Relaxed structures: SnSiO4

A uniaxial stress strained SnSiO4 along [010]. Positive strain is tensile. Indices refer to the conventional cell of the ordered crystal (C2). The atoms and the rest of the lattice relaxed, so that the only stress is the imposed one.

SnSiO4 (C2), +0.5% uniaxial strain along [010], relaxed in PBE (VASP):
{"group": "C2", "cell": {"a": 9.13, "b": 5.297, "c": 9.173, "beta": 91.63}, "sites": [["O", "2a", 0, 0.5124, 0], ["O", "2b", 0, 0.2565, 0.5], ["O", "4c", 0.1636, 0.6186, 0.7711], ["O", "4c", 0.1696, 0.7154, 0.4265], ["O", "4c", 0.2463, 0.78, 0.0307], ["Si", "4c", 0.1663, 0.5463, 0.9442], ["Sn", "4c", 0.167, 0.4553, 0.5806]]}

SnSiO4 (C2), +1% uniaxial strain along [010], relaxed in PBE (VASP):
{"group": "C2", "cell": {"a": 9.117, "b": 5.324, "c": 9.167, "beta": 91.56}, "sites": [["O", "2a", 0, 0.5159, 0], ["O", "2b", 0, 0.2559, 0.5], ["O", "4c", 0.1646, 0.6169, 0.7706], ["O", "4c", 0.1698, 0.713, 0.4264], ["O", "4c", 0.2464, 0.7827, 0.0291], ["Si", "4c", 0.1667, 0.5479, 0.9442], ["Sn", "4c", 0.1675, 0.4536, 0.5802]]}

SnSiO4 (C2), +1.5% uniaxial strain along [010], relaxed in PBE (VASP):
{"group": "C2", "cell": {"a": 9.103, "b": 5.35, "c": 9.16, "beta": 91.49}, "sites": [["O", "2a", 0, 0.519, 0], ["O", "2b", 0, 0.2555, 0.5], ["O", "4c", 0.1656, 0.6153, 0.7701], ["O", "4c", 0.17, 0.7107, 0.4262], ["O", "4c", 0.2465, 0.7853, 0.0275], ["Si", "4c", 0.1671, 0.5495, 0.9442], ["Sn", "4c", 0.1679, 0.4519, 0.5799]]}

SnSiO4 (C2), +1.5% uniaxial strain along [010], other dimensions held, relaxed in PBE (VASP):
{"group": "C2", "cell": {"a": 9.14, "b": 5.35, "c": 9.178, "beta": 91.68}, "sites": [["O", "2a", 0, 0.5226, 0], ["O", "2b", 0, 0.2568, 0.5], ["O", "4c", 0.1647, 0.6131, 0.7704], ["O", "4c", 0.1702, 0.7123, 0.4271], ["O", "4c", 0.2482, 0.7837, 0.0266], ["Si", "4c", 0.1667, 0.5489, 0.9443], ["Sn", "4c", 0.1678, 0.4524, 0.5798]]}
